Monoclinic CsNi2O3 from first principles

The starting structure is that of KPd2O3 (R-3m), with Pd replaced by Ni, and K replaced by Cs.

Method
VASP relaxed the atoms and the lattice in PBE+U, with PBE PAW potentials (O, Ni_pv, Cs_sv), a 520 eV cutoff, Gaussian smearing of 0.05 eV, U = 6.2 eV on Ni d and 5×5×5 k-points along the computed cell's own vectors. r2SCAN was run once at that geometry, with no U, from the same starting spins. The spins are collinear and spin–orbit coupling is left out, so no moment has an orbital part. An atom's moment is the part within a sphere round it, so the atoms' moments needn't add up to the cell's. In a test, such moments on V to Ni lay typically 0.2 to 0.4 μB from measured ordered moments. In a test, a search of spin orders like the one below ended with antiparallel spins for three in four known antiferromagnets, and with parallel ones for seven in eight ferromagnets.

Computing times, on virtual CPUs of a shared Intel Xeon server
Method | k-points | Work | Runs | Total CPU time
PBE+U (VASP) | 5×5×5 | 1 cell of 12 atoms, relaxed | 34 | 73 h
r2SCAN (VASP) | 5×5×5 | 1 cell of 12 atoms, fixed geometry | 1 | 92 min
A total includes any relaxation, mostly from another method's geometry, and further runs for band edges, spin states, other properties or references, whose cells and meshes can differ.

The PBE+U formation energy is against the pure elements, each relaxed by the same method but with no U on Ni. It includes the fitted corrections of Wang et al. (2021) that the Materials Project uses: −0.687 eV for each O and −2.541 eV for each Ni. In a test on known compounds, such values lay typically 0.05 eV per atom from measured enthalpies, and over 0.18 in one case of ten. It doesn't show whether the crystal is stable against other compounds.

Results
Property | Method and value
Net spin moment of the 12-atom cell | PBE+U gives 0.00 μB, r2SCAN gives 0.00 μB
Formation energy | PBE+U gives −1.080 eV/atom
Volume | PBE+U gives 17.67 Å³ per atom

In PBE+U the state given has antiparallel spins that cancel, and a gap at the computed k-points. Its spins started with sizes of 3 μB on Ni. The crystal was first relaxed from a start with parallel spins, and two other patterns of signs were then tried at that geometry. The lower lay 4 meV per atom of Ni below the first state, so it was relaxed in its turn and is the one given. The first had parallel spins, with a net moment of 6.00 μB for this cell. So small a difference leaves the true order open. The relaxation kept the symmetry of the atoms and their starting spins. Any distortions of under 0.02 Å were then averaged out. The crystal started in the space group R-3m and ended in C2/m. That change may belong to this one state at 0 K, and need not be seen in a sample. r2SCAN reached another spin state than PBE+U did.

Structure
The crystal is monoclinic (C2/m). Its 12-atom cell in POSCAR format:
CsNi2O3
1.0
3.0742 1.6878 6.5993
-3.0742 1.6878 6.5993
0 -3.5269 6.6389
O Ni Cs
6 4 2
Direct
0.4063 0.8703 0.8532
0.8607 0.8607 0.4109
0.8703 0.4063 0.8532
0.5937 0.1297 0.1468
0.1393 0.1393 0.5891
0.1297 0.5937 0.1468
0.5 0 0.5
0 0.5 0.5
0.5 0.5 0
0 0 0
0.8324 0.8324 0.8401
0.1676 0.1676 0.1599

Spin moments in μB, in the same order of atoms:
PBE+U: −0.05 −0.14 −0.05 −0.05 −0.14 −0.05 1.15 1.15 0.00 −1.75 0.00 0.00
r2SCAN: 0.06 −0.04 0.06 0.06 −0.04 0.06 0.52 0.52 0.14 −1.38 0.00 0.00